Al3In3P5As (P1)

This crystal was modelled from Ga6P5As (R3; itself made from GaP by substitution) by replacing Ga by In, then replacing 50% of the In by Al in an ordered pattern.

VASP relaxed the cell in PBE, with PBE PAW potentials (Al, P, As, In_d), a 450 eV cutoff, Gaussian smearing of 0.02 eV. That geometry also served for the hybrid HSE06@PBE (GPAW). A copy was also relaxed with the machine-learned potential PET-OMAD-S.

Computing times, on virtual CPUs of a shared server
Method | k-points | One run
PBE (VASP) | 5×5×5 | not given
r2SCAN (VASP) | 5×5×5 | not given
HSE06@PBE (GPAW) | 3×3×3 | 4.9 min on 4 CPUs
PET-OMAD-S | n/a | under 1 s on 1 CPU
One run is the wall time to compute the 12-atom cell from scratch, at fixed geometry with those k-points, plus any analysis of its bands, orbitals and charges, which differs between methods.

The formation energy's elemental references include orthorhombic P.

Triclinic, P1 (No. 1), with a = 7.031 Å, b = 7.031 Å, c = 7.809 Å, α = 90.1°, β = 116.6°, γ = 119.9°
P (0.255, 0.277, 0.879), (0.611, 0.982, 0.894), (0.587, 0.776, 0.385), (0.893, 0.619, 0.867), (0.894, 0.459, 0.365)
In (0.996, 0.168, 0.495), (0.337, 0.833, 0.510), (0.330, 0.662, 0.003)
Al (0.994, 0.994, 0.985), (0.674, 0.505, 0.503), (0.667, 0.337, 0.002)
As (0.258, 0.136, 0.355)

At 0 K, PET-OMAD-S finds no imaginary vibration at the zone centre. Its PBE energy of mixing from In6P5As and Al6P5As in the R3 structure is +13 meV/atom.

Property | Method and value
Band gap (eV) | PBE gives 1.41, HSE06@PBE gives 2.13
Formation energy (eV/atom) | PBE gives −0.401, PET-OMAD-S gives −0.360
Volume per atom (Å³) | PBE gives 23.86, PET-OMAD-S gives 23.16
Bulk modulus (GPa) | PET-OMAD-S gives 71

In PBE the gap is direct; the valence edge is mainly P p and As p; the conduction edge is mainly P s and In s. The tight-binding model GFN1-xTB has no result, as it failed a test of convergence.